VIr2O6 (P42/mnm)

The starting structure is that of Rh2MoO6 (P42/mnm), with Mo replaced by V, and Rh replaced by Ir.

Method
VASP relaxed the atoms and the lattice in PBE+U, with PBE PAW potentials (O, V_pv, Ir), a 520 eV cutoff, Gaussian smearing of 0.05 eV, U = 3.25 eV on V d and 5×5×3 k-points along the computed cell's own vectors. r2SCAN was run once at that geometry, with no U, from the same starting spins. The spins are collinear and spin–orbit coupling is left out, so no moment has an orbital part. An atom's moment is the part within a sphere round it, so the atoms' moments needn't add up to the cell's. In a test, such moments on V to Ni lay typically 0.2 to 0.4 μB from measured ordered moments. In a test, a search of spin orders like the one below ended with antiparallel spins for three in four known antiferromagnets, and with parallel ones for seven in eight ferromagnets.

Computing times, on virtual CPUs of a shared server
Method | k-points | Work | Runs | Total CPU time
PBE+U (VASP) | 5×5×3 | 1 cell of 18 atoms, relaxed | 6 | 96 min
r2SCAN (VASP) | 5×5×3 | 1 cell of 18 atoms, fixed geometry | 1 | 19 min
A total includes any relaxation, mostly from another method's geometry, and further runs for band edges, spin states, other properties or references, whose cells and meshes can differ.

In a metal, r2SCAN tends to overstate moments. The PBE+U formation energy is against the pure elements, each relaxed by the same method but with no U on V. It includes the fitted corrections of Wang et al. (2021) that the Materials Project uses: −0.687 eV for each O and −1.700 eV for each V. In a test on known compounds, such values lay typically 0.05 eV per atom from measured enthalpies, and over 0.18 in one case of ten. It doesn't show whether the crystal is stable against other compounds.

Results
Property | Method and value
Net spin moment of the 18-atom cell | PBE+U gives 0.00 μB, r2SCAN gives 0.00 μB
Formation energy | PBE+U gives −1.666 eV/atom
Volume | PBE+U gives 10.79 Å³ per atom

In PBE+U the state given has antiparallel spins that cancel, and no gap or one of under 0.1 eV. Its spins started with sizes of 3 μB on V. The crystal was first relaxed from a start with parallel spins, and one other pattern of signs was then tried at that geometry. That lay 4 meV per atom of V below the first state, so it was relaxed in its turn and is the one given. The first had parallel spins, with a net moment of 2.17 μB for this cell. So small a difference leaves the true order open. The relaxation kept the symmetry of the atoms and their starting spins. Any distortions of under 0.02 Å were then averaged out.

Structure
The crystal is tetragonal (P42/mnm). Its 18-atom cell in POSCAR format:
VIr2O6
1.0
4.5432 0 0
0 4.5432 0
0 0 9.4091
O V Ir
12 2 4
Direct
0.6934 0.6934 0.6641
0.3066 0.3066 0.6641
0.6934 0.6934 0.3359
0.1934 0.8066 0.1641
0.8066 0.1934 0.1641
0.8066 0.1934 0.8359
0.3041 0.3041 0
0.1959 0.8041 0.5
0.8041 0.1959 0.5
0.6959 0.6959 0
0.3066 0.3066 0.3359
0.1934 0.8066 0.8359
0 0 0
0.5 0.5 0.5
0.5 0.5 0.8318
0 0 0.3318
0.5 0.5 0.1682
0 0 0.6682

Spin moments in μB, in the same order of atoms:
PBE+U: 0.04 0.04 0.04 −0.04 −0.04 −0.04 −0.04 0.04 0.04 −0.04 0.04 −0.04 1.30 −1.30 −0.03 0.03 −0.03 0.03
r2SCAN: 0.04 0.04 0.04 −0.04 −0.04 −0.04 −0.05 0.05 0.05 −0.05 0.04 −0.04 1.22 −1.22 −0.05 0.05 −0.05 0.05